ZrTiVSi6 (Cm)

This crystal was built from HfTiVSi6 (Cm; itself made from TiSi2 by substitution) by replacing Hf by Zr.

Method
The geometry is from PBEsol (our DFT code, 420 eV cutoff) under symmetry constraints. Values from the hybrid HSE06 (our DFT code) and the machine-learned potential PET-OMAD-S follow a separate relaxation.

Computing times, on virtual CPUs of a shared AMD EPYC server
Method | k-points | One run
PBEsol (our DFT code) | 8×8×5 | 52 s on 1 CPU
r2SCAN (our DFT code) | 8×8×5 | 97 s on 1 CPU
HSE06 (our DFT code) | 8×8×5 | 2.9 min on 4 CPUs
PET-OMAD-S | n/a | under 1 s on 1 CPU
One run is the wall time to compute the 9-atom cell from scratch, at fixed geometry with those k-points, plus any analysis of its bands, orbitals and charges, which differs between methods.

HSE06 tends to make a metal's bands too wide and its moments too large, so a GGA is often nearer to measurement. The density of states is a broadened average over interpolated bands, and can be 20% or more from the value at the Fermi level itself. A review of the runs doubts the bulk modulus and shear modulus from PET-OMAD-S, as this method may have relaxed the cell to another structure than the given one.

Structure
The crystal is monoclinic (Cm). Its primitive cell in JSON:
{"lattice_angstrom": [[2.2637, -4.1906, -0.0317], [2.2637, 4.1906, -0.0317], [-1.3436, 0.0, 6.7636]], "species": ["Si", "Si", "Si", "Si", "Si", "Si", "Ti", "V", "Zr"], "fractional": [[0.3304, 0.6676, 0.0065], [0.6676, 0.3304, 0.0065], [0.9876, 0.3258, 0.3204], [0.3258, 0.9876, 0.3204], [0.6723, 0.0157, 0.6739], [0.0157, 0.6723, 0.6739], [0.6658, 0.6658, 0.3328], [0.9941, 0.9941, 0.0012], [0.3406, 0.3406, 0.6644]]}

Properties
Property | PBEsol | HSE06 | PET-OMAD-S
Formation energy (eV/atom) | −0.431 | −0.321 | −0.441
Volume per atom (Å³) | 14.22 | 14.26 | 14.33
Bulk modulus (GPa) | 150 | n/a | 135
Density of states at E_F (states/eV per atom) | 0.54 | 0.34 | n/a
Shear modulus (GPa) | 98 | n/a | 40

It has no band gap in PBEsol, and the states at the Fermi level are mainly Si p, V d and Ti d. It has none in HSE06 either. N12 in the program VASP disagrees on the formation energy, giving −0.608 eV/atom.

Stability
At 0 K, PBEsol finds an imaginary vibration in a supercell of 162 atoms, which may only come from too few k-points.